Relaxed structures: CsO3Br

Films of CsO3Br with (11-20) faces were cut to different thicknesses. Each has the bulk's composition, and bare surfaces. The in-plane lattice was held at the bulk's, and all atoms relaxed.

CsO3Br (R3m), relaxed in HSE06:
{"group": "R3m", "cell": {"a": 6.576, "c": 8.53}, "sites": [["Br", "3a", 0, 0, 0.4654], ["Cs", "3a", 0, 0, 0.9933], ["O", "9b", 0.0694, 0.5347, 0.0534]]}

CsO3Br (R3m), relaxed in PBEsol:
{"group": "R3m", "cell": {"a": 6.438, "c": 8.247}, "sites": [["Br", "3a", 0, 0, 0.4672], ["Cs", "3a", 0, 0, 0.9992], ["O", "9b", 0.0595, 0.5297, 0.0508]]}

CsO3Br (R3m), relaxed in r2SCAN+D4:
{"group": "R3m", "cell": {"a": 6.478, "c": 8.154}, "sites": [["Br", "3a", 0, 0, 0.468], ["Cs", "3a", 0, 0, 0.9996], ["O", "9b", 0.0633, 0.5316, 0.0505]]}

The (11-20) surface of CsO3Br (R3m), 6.4 Å film, relaxed in HSE06:
10
Lattice="6.8399 -0.0404 0 -0.2297 4.7391 0 0 0 18.8633" pbc="T T F"
O 5.17 2.403 6.79
Br 6.423 2.49 7.843
Cs 3.226 4.702 7.779
O 0.002 4.121 7.902
O 5.735 2.182 9.311
O 2.315 2.202 9.553
Br 3.003 2.51 11.02
O 3.422 4.101 10.961
Cs -0.194 4.722 11.084
O 1.75 2.423 12.073

The (11-20) surface of CsO3Br (R3m), 6.4 Å film, relaxed in PBEsol:
10
Lattice="6.6365 0 0 -0.1957 4.6189 0 0 0 18.8633" pbc="T T F"
O 5.076 2.322 6.746
Cs 3.193 4.593 7.805
Br 6.269 2.456 7.891
O 0.025 4.083 7.941
O 5.473 2.164 9.342
O 2.155 2.164 9.522
O 3.344 4.083 10.923
Br 2.951 2.456 10.972
Cs -0.125 4.593 11.058
O 1.758 2.322 12.118

The (11-20) surface of CsO3Br (R3m), 6.4 Å film, relaxed in r2SCAN:
10
Lattice="6.6499 0.0443 0 -0.1652 4.6517 0 0 0 18.8633" pbc="T T F"
O 5.129 2.373 6.708
Cs 3.223 4.657 7.789
Br 6.305 2.516 7.857
O 0.027 4.093 7.912
O 5.499 2.227 9.29
O 2.174 2.205 9.574
Br 2.98 2.494 11.007
O 3.352 4.115 10.951
Cs -0.102 4.635 11.074
O 1.804 2.351 12.156

The (11-20) surface of CsO3Br (R3m), 6.4 Å film, relaxed in r2SCAN+D4:
10
Lattice="6.5977 0.0547 0 -0.1564 4.6209 0 0 0 18.8633" pbc="T T F"
O 5.106 2.358 6.706
Cs 3.197 4.633 7.774
Br 6.267 2.507 7.869
O 0.033 4.076 7.925
O 5.445 2.22 9.293
O 2.147 2.193 9.57
O 3.332 4.103 10.938
Br 2.969 2.48 10.995
Cs -0.102 4.606 11.089
O 1.807 2.331 12.157

The (11-20) surface of CsO3Br (R3m), 9.7 Å film, relaxed in HSE06:
15
Lattice="6.8399 -0.0404 0 -0.2297 4.7391 0 0 0 22.082" pbc="T T F"
O 5.012 2.459 6.688
Br 6.312 2.491 7.689
O -0.042 4.102 7.747
Cs 3.361 -0.005 7.814
O 5.673 2.183 9.176
O 2.281 2.24 9.739
Br 3.258 2.493 11.041
O 3.51 4.121 11.041
Cs -0.097 4.719 11.041
O 2.281 2.24 12.343
O 5.673 2.183 12.906
Cs 3.361 -0.005 14.268
O -0.042 4.102 14.335
Br 6.312 2.491 14.393
O 5.012 2.459 15.394

The (11-20) surface of CsO3Br (R3m), 9.7 Å film, relaxed in PBEsol:
15
Lattice="6.6365 0 0 -0.1957 4.6189 0 0 0 22.082" pbc="T T F"
O 4.948 2.355 6.68
Br 6.183 2.453 7.786
O -0.002 4.065 7.828
Cs 3.125 4.613 7.874
O 5.427 2.172 9.257
O 2.15 2.198 9.719
Br 3.147 2.449 11.041
O 3.405 4.105 11.041
Cs -0.057 4.586 11.041
O 2.15 2.198 12.363
O 5.427 2.172 12.825
Cs 3.125 4.613 14.208
Br 6.183 2.453 14.296
O -0.002 4.065 14.254
O 4.948 2.355 15.402

The (11-20) surface of CsO3Br (R3m), 9.7 Å film, relaxed in r2SCAN:
15
Lattice="6.6499 0.0443 0 -0.1652 4.6517 0 0 0 22.082" pbc="T T F"
O 5.035 2.395 6.629
Cs 3.337 0.026 7.829
Br 6.235 2.514 7.756
O 0 4.079 7.806
O 5.446 2.235 9.199
O 2.15 2.243 9.727
Br 3.142 2.489 11.041
O 3.402 4.134 11.041
Cs -0.048 4.618 11.041
O 2.15 2.243 12.355
O 5.446 2.235 12.883
Cs 3.337 0.026 14.253
Br 6.235 2.514 14.326
O 0 4.079 14.276
O 5.035 2.395 15.453

The (11-20) surface of CsO3Br (R3m), 9.7 Å film, relaxed in r2SCAN+D4:
15
Lattice="6.5977 0.0547 0 -0.1564 4.6209 0 0 0 22.082" pbc="T T F"
O 5.02 2.374 6.633
Cs 3.307 0.031 7.827
Br 6.203 2.504 7.776
O 0.011 4.061 7.821
O 5.395 2.232 9.209
O 2.123 2.233 9.727
Br 3.116 2.477 11.041
O 3.375 4.122 11.041
Cs -0.046 4.59 11.041
O 2.123 2.233 12.355
O 5.395 2.232 12.873
Cs 3.307 0.031 14.255
Br 6.203 2.504 14.306
O 0.011 4.061 14.261
O 5.02 2.374 15.449

The (11-20) surface of CsO3Br (R3m), 12.9 Å film, relaxed in HSE06:
20
Lattice="6.8399 -0.0404 0 -0.2297 4.7391 0 0 0 25.3008" pbc="T T F"
O 5.008 2.45 6.672
Br 6.295 2.501 7.686
O -0.075 4.118 7.738
Cs 3.337 -0.008 7.758
O 5.644 2.197 9.168
O 2.239 2.233 9.652
Cs 0.068 0.004 11.018
Br 3.179 2.497 10.98
O 3.451 4.122 10.965
O 2.167 2.262 12.256
O 5.586 2.242 13.045
Cs 3.488 -0.016 14.282
Br 6.599 2.477 14.32
O 0.031 4.142 14.336
O 5.659 2.213 15.648
O 2.224 2.218 16.132
Cs 6.757 -0.028 17.543
Br 2.875 2.521 17.615
O 3.345 4.097 17.562
O 1.588 2.471 18.629

The (11-20) surface of CsO3Br (R3m), 12.9 Å film, relaxed in PBEsol:
20
Lattice="6.6365 0 0 -0.1957 4.6189 0 0 0 25.3008" pbc="T T F"
O 4.947 2.351 6.696
Br 6.171 2.46 7.813
O -0.026 4.074 7.853
Cs 3.105 4.611 7.855
O 5.402 2.18 9.278
O 2.115 2.188 9.679
Br 3.087 2.451 11.018
O 3.362 4.103 11.003
Cs -0.111 4.604 11.058
O 2.069 2.213 12.324
O 5.387 2.213 12.977
Cs 3.207 4.604 14.243
Br 6.406 2.451 14.283
O 0.043 4.103 14.298
O 5.433 2.188 15.622
O 2.083 2.18 16.023
O 3.292 4.074 17.448
Cs 6.423 4.611 17.446
Br 2.852 2.46 17.488
O 1.629 2.351 18.605

The (11-20) surface of CsO3Br (R3m), 12.9 Å film, relaxed in r2SCAN:
20
Lattice="6.6499 0.0443 0 -0.1652 4.6517 0 0 0 25.3008" pbc="T T F"
O 5.034 2.393 6.624
Cs 3.321 0.025 7.792
Br 6.226 2.52 7.76
O -0.019 4.088 7.809
O 5.429 2.241 9.198
O 2.125 2.233 9.67
Br 3.092 2.49 11.001
O 3.365 4.132 10.986
Cs -0.096 4.636 11.04
O 2.077 2.256 12.297
O 5.402 2.278 13.004
Br 6.417 2.512 14.3
O 0.04 4.109 14.315
Cs 3.229 4.659 14.261
O 5.45 2.255 15.631
O 2.104 2.219 16.103
Cs 6.646 0.047 17.509
Br 2.901 2.498 17.541
O 3.306 4.11 17.492
O 1.709 2.371 18.677

The (11-20) surface of CsO3Br (R3m), 12.9 Å film, relaxed in r2SCAN+D4:
20
Lattice="6.5977 0.0547 0 -0.1564 4.6209 0 0 0 25.3008" pbc="T T F"
O 5.021 2.374 6.638
Cs 3.295 0.03 7.797
Br 6.196 2.509 7.79
O -0.006 4.069 7.837
O 5.379 2.235 9.218
O 2.101 2.22 9.677
Br 3.07 2.477 11.007
O 3.341 4.119 10.991
Cs -0.093 4.607 11.053
O 2.054 2.246 12.303
O 5.353 2.273 12.998
Cs 3.206 4.634 14.248
Br 6.369 2.504 14.294
O 0.042 4.091 14.31
O 5.4 2.247 15.623
O 2.08 2.208 16.083
Cs 6.593 0.057 17.504
Br 2.897 2.482 17.511
O 3.293 4.097 17.463
O 1.722 2.347 18.662

The (11-20) surface of CsO3Br (R3m), 16.1 Å film, relaxed in HSE06:
25
Lattice="6.8399 -0.0404 0 -0.2297 4.7391 0 0 0 28.5196" pbc="T T F"
O 4.976 2.461 6.627
Br 6.268 2.504 7.634
Cs 3.314 0 7.734
O -0.094 4.118 7.688
O 5.622 2.2 9.118
O 2.217 2.24 9.641
O 3.436 4.128 10.946
Cs 0.056 0.004 10.969
Br 3.169 2.503 10.961
O 2.169 2.263 12.246
O 5.573 2.231 12.959
Cs 3.446 0.003 14.26
Br 6.55 2.475 14.26
O 0.004 4.135 14.26
O 5.573 2.231 15.561
O 2.169 2.263 16.274
Cs 0.056 0.004 17.551
Br 3.169 2.503 17.559
O 3.436 4.128 17.574
O 2.217 2.24 18.878
O 5.622 2.2 19.401
Cs 3.314 0 20.786
O -0.094 4.118 20.831
Br 6.268 2.504 20.886
O 4.976 2.461 21.893

The (11-20) surface of CsO3Br (R3m), 16.1 Å film, relaxed in PBEsol:
25
Lattice="6.6365 0 0 -0.1957 4.6189 0 0 0 28.5196" pbc="T T F"
O 4.918 2.355 6.686
Br 6.146 2.461 7.798
O -0.047 4.074 7.839
Cs 3.084 4.615 7.865
O 5.381 2.181 9.266
O 2.099 2.194 9.698
Br 3.08 2.454 11.031
O 3.352 4.107 11.018
Cs -0.119 4.603 11.043
O 2.071 2.212 12.344
O 5.38 2.202 12.938
Br 6.375 2.449 14.26
O 0.032 4.097 14.26
Cs 3.178 4.618 14.26
O 5.38 2.202 15.581
O 2.071 2.212 16.176
Br 3.08 2.454 17.488
O 3.352 4.107 17.502
Cs -0.119 4.603 17.476
O 2.099 2.194 18.821
O 5.381 2.181 19.254
Br 6.146 2.461 20.721
O -0.047 4.074 20.68
Cs 3.084 4.615 20.655
O 4.918 2.355 21.834

The (11-20) surface of CsO3Br (R3m), 16.1 Å film, relaxed in r2SCAN:
25
Lattice="6.6499 0.0443 0 -0.1652 4.6517 0 0 0 28.5196" pbc="T T F"
O 5.012 2.398 6.597
Br 6.207 2.521 7.728
Cs 3.305 0.029 7.78
O -0.033 4.088 7.777
O 5.415 2.243 9.169
O 2.113 2.239 9.665
Br 3.087 2.494 10.992
O 3.357 4.136 10.98
Cs -0.101 4.635 11.007
O 2.079 2.256 12.293
O 5.397 2.265 12.948
Br 6.389 2.508 14.26
O 0.026 4.103 14.26
Cs 3.2 4.673 14.26
O 5.397 2.265 15.572
O 2.079 2.256 16.227
Br 3.087 2.494 17.528
O 3.357 4.136 17.539
Cs -0.101 4.635 17.512
O 2.113 2.239 18.854
O 5.415 2.243 19.35
Cs 3.305 0.029 20.74
O -0.033 4.088 20.742
Br 6.207 2.521 20.791
O 5.012 2.398 21.922

The (11-20) surface of CsO3Br (R3m), 16.1 Å film, relaxed in r2SCAN+D4:
25
Lattice="6.5977 0.0547 0 -0.1564 4.6209 0 0 0 28.5196" pbc="T T F"
O 4.999 2.376 6.621
Cs 3.279 0.033 7.796
Br 6.178 2.51 7.768
O -0.021 4.07 7.814
O 5.366 2.237 9.199
O 2.09 2.228 9.682
Br 3.067 2.481 11.008
O 3.335 4.123 10.995
Cs -0.095 4.605 11.027
O 2.058 2.245 12.309
O 5.35 2.259 12.949
Br 6.343 2.501 14.26
O 0.03 4.085 14.26
Cs 3.179 4.648 14.26
O 5.35 2.259 15.571
O 2.058 2.245 16.211
Br 3.067 2.481 17.512
O 3.335 4.123 17.524
Cs -0.095 4.605 17.492
O 2.09 2.228 18.837
O 5.366 2.237 19.321
Cs 3.279 0.033 20.724
O -0.021 4.07 20.705
Br 6.178 2.51 20.752
O 4.999 2.376 21.899
